Orthorhombic ScCo2AlGa from first principles

ScCo2AlGa was derived from YCo2Ga2 (I4/mmm) by replacing Y by Sc, then making a 2 + 2 superlattice of Ga and Al (110) planes (on the ordered crystal's own axes).

How was it computed?
VASP relaxed the cell in r2SCAN, with PBE PAW potentials (Al, Sc_sv, Co, Ga_d), a 450 eV cutoff, Gaussian smearing of 0.1 eV. A copy was also relaxed with PBEsol (VASP) and the machine-learned potential PET-OMat-S.

Computing times, on virtual CPUs of a shared AMD EPYC server
Method | k-points | One run
r2SCAN (VASP) | 7×7×3 | not given
r2SCAN (GPAW) | 7×7×3 | 23 min on 8 CPUs
PBEsol (VASP) | 7×7×3 | not given
TASK (VASP) | 7×7×3 | not given
PET-OMat-S | n/a | under 1 s on 1 CPU
One run is the wall time to compute the 20-atom cell from scratch, at fixed geometry with those k-points, plus any analysis of its bands, orbitals and charges, which differs between methods.

The properties listed below are for a state with no moment on Co. The density of states is a broadened average over interpolated bands, and can be 20% or more from the value at the Fermi level itself.

Where are the atoms?
The crystal is orthorhombic (Cmme). Its primitive cell in extended XYZ format, in Å:
20
Lattice="5.6192 0 0 -2.8096 4.7345 0 0 0 11.2342" pbc="T T T"
Co 1.405 2.367 1.404
Co 1.405 2.367 7.021
Co -1.405 2.367 4.244
Co -1.405 2.367 9.799
Co -1.405 2.367 1.404
Co -1.405 2.367 7.021
Co 1.405 2.367 4.244
Co 1.405 2.367 9.799
Al 0 3.453 11.222
Al 2.81 3.453 2.821
Al 2.81 1.282 11.222
Al 0 1.282 2.821
Ga 0 3.521 5.631
Ga 2.81 3.521 8.412
Ga 2.81 1.214 5.631
Ga 0 1.214 8.412
Sc 0 0 11.225
Sc 0 0 5.621
Sc 2.81 0 2.818
Sc 2.81 0 8.422

What does the calculation predict?
Formation energy (eV/atom): r2SCAN gives −0.258, PBEsol gives −0.317, PET-OMat-S gives −0.304
Volume per atom (Å³): r2SCAN gives 14.94, PBEsol gives 14.76, PET-OMat-S gives 15.35
Density of states within 0.4 eV of E_F (states/eV per atom): r2SCAN gives 0.60, PBEsol gives 0.78

It has no band gap in r2SCAN, and the states at the Fermi level are mainly Co d and Sc d.

What is known of its stability?
At 0 K, PET-OMat-S finds a vibration that is very soft or unstable.